Relaxed structures: PdZn5

Films of PdZn5 with (10-10) faces were cut to different thicknesses. Each has the bulk's composition, and bare surfaces. Indices refer to the conventional cell of the ordered crystal (P-62m). On the hexagonal axes of the simpler crystal in which Zn and Pd aren't told apart, (10-10) is of the type {11-20}. The in-plane lattice was held at the bulk's, and all atoms relaxed.

PdZn5 (P-62m), relaxed in PBEsol:
{"group": "P-62m", "cell": {"a": 4.714, "c": 4.278}, "sites": [["Pd", "1a", 0, 0, 0], ["Zn", "2c", "1/3", "2/3", 0], ["Zn", "3g", 0, 0.3342, 0.5]]}

The (10-10) surface of PdZn5 (P-62m), 4.1 Å film, relaxed in r2SCAN:
6
Lattice="4.7367 0 0 0 4.2981 0 0 0 15.7284" pbc="T T F"
Zn 4.681 0 6.585
Zn 3.21 2.149 6.58
Pd 2.281 0 7.864
Zn 0.884 2.149 7.864
Zn 4.681 0 9.143
Zn 3.21 2.149 9.149

The (10-10) surface of PdZn5 (P-62m), 4.1 Å film, relaxed in PBEsol:
6
Lattice="4.7141 0 0 0 4.2784 0 0 0 15.7284" pbc="T T F"
Zn 4.665 0 6.587
Zn 3.189 2.139 6.582
Pd 2.276 0 7.864
Zn 0.872 2.139 7.864
Zn 4.665 0 9.142
Zn 3.189 2.139 9.147

The (10-10) surface of PdZn5 (P-62m), 8.2 Å film, relaxed in r2SCAN:
12
Lattice="4.7367 0 0 0 4.2981 0 0 0 19.8108" pbc="T T F"
Zn 3.231 2.149 6.616
Zn 4.657 0 6.66
Zn 0.855 2.149 7.686
Pd 2.309 0 7.82
Zn 4.706 0 9.295
Zn 3.189 2.149 9.291
Zn 2.338 0 10.516
Zn 0.821 2.149 10.52
Pd 4.677 0 11.991
Zn 3.224 2.149 12.124
Zn 2.288 0 13.151
Zn 0.863 2.149 13.194

The (10-10) surface of PdZn5 (P-62m), 8.2 Å film, relaxed in PBEsol:
12
Lattice="4.7141 0 0 0 4.2784 0 0 0 19.8108" pbc="T T F"
Zn 3.213 2.139 6.626
Zn 4.641 0 6.671
Zn 0.849 2.139 7.71
Pd 2.302 0 7.831
Zn 4.685 0 9.294
Zn 3.167 2.139 9.285
Zn 2.328 0 10.517
Zn 0.81 2.139 10.526
Pd 4.659 0 11.98
Zn 3.206 2.139 12.101
Zn 2.284 0 13.14
Zn 0.856 2.139 13.185

The (10-10) surface of PdZn5 (P-62m), 12.2 Å film, relaxed in r2SCAN:
18
Lattice="4.7367 0 0 0 4.2981 0 0 0 23.8932" pbc="T T F"
Zn 4.649 0 6.639
Zn 3.238 2.149 6.617
Zn 0.854 2.149 7.697
Pd 2.309 0 7.849
Zn 4.713 0 9.269
Zn 3.186 2.149 9.268
Zn 2.349 0 10.58
Zn 0.806 2.149 10.554
Pd 4.73 0 11.947
Zn 3.165 2.149 11.947
Zn 2.349 0 13.313
Zn 0.806 2.149 13.339
Zn 4.713 0 14.625
Zn 3.186 2.149 14.625
Pd 2.309 0 16.044
Zn 0.854 2.149 16.196
Zn 4.649 0 17.254
Zn 3.238 2.149 17.276

The (10-10) surface of PdZn5 (P-62m), 12.2 Å film, relaxed in PBEsol:
18
Lattice="4.7141 0 0 0 4.2784 0 0 0 23.8932" pbc="T T F"
Zn 3.22 2.139 6.637
Zn 4.636 0 6.663
Zn 0.848 2.139 7.732
Pd 2.303 0 7.869
Zn 4.691 0 9.28
Zn 3.167 2.139 9.277
Zn 2.338 0 10.586
Zn 0.798 2.139 10.565
Pd 4.705 0 11.947
Zn 3.147 2.139 11.947
Zn 2.338 0 13.307
Zn 0.798 2.139 13.328
Zn 4.691 0 14.613
Zn 3.167 2.139 14.616
Pd 2.303 0 16.025
Zn 0.848 2.139 16.162
Zn 4.636 0 17.23
Zn 3.22 2.139 17.256

The (10-10) surface of PdZn5 (P-62m), 16.3 Å film, relaxed in r2SCAN:
24
Lattice="4.7367 0 0 0 4.2981 0 0 0 27.9755" pbc="T T F"
Zn 4.66 0 6.637
Zn 3.241 2.149 6.612
Zn 0.86 2.149 7.693
Pd 2.318 0 7.822
Zn 4.723 0 9.265
Zn 3.175 2.149 9.253
Zn 2.352 0 10.567
Zn 0.792 2.149 10.578
Zn 3.152 2.149 11.946
Pd 4.728 0 11.955
Zn 2.359 0 13.306
Zn 0.797 2.149 13.327
Zn 3.166 2.149 14.648
Zn 4.727 0 14.67
Pd 2.36 0 16.021
Zn 0.783 2.149 16.03
Zn 4.72 0 17.409
Zn 3.16 2.149 17.398
Zn 2.355 0 18.711
Zn 0.807 2.149 18.722
Pd 4.687 0 20.153
Zn 3.229 2.149 20.283
Zn 2.291 0 21.339
Zn 0.872 2.149 21.363

The (10-10) surface of PdZn5 (P-62m), 16.3 Å film, relaxed in PBEsol:
24
Lattice="4.7141 0 0 0 4.2784 0 0 0 27.9755" pbc="T T F"
Zn 3.225 2.139 6.64
Zn 4.648 0 6.668
Zn 0.856 2.139 7.735
Pd 2.314 0 7.853
Zn 4.702 0 9.284
Zn 3.158 2.139 9.272
Zn 2.34 0 10.58
Zn 0.786 2.139 10.595
Pd 4.703 0 11.962
Zn 3.134 2.139 11.954
Zn 2.345 0 13.307
Zn 0.787 2.139 13.328
Zn 3.144 2.139 14.648
Zn 4.702 0 14.669
Pd 2.346 0 16.013
Zn 0.777 2.139 16.021
Zn 4.697 0 17.395
Zn 3.143 2.139 17.381
Zn 2.345 0 18.691
Zn 0.801 2.139 18.704
Pd 4.671 0 20.122
Zn 3.213 2.139 20.24
Zn 2.291 0 21.308
Zn 0.868 2.139 21.336
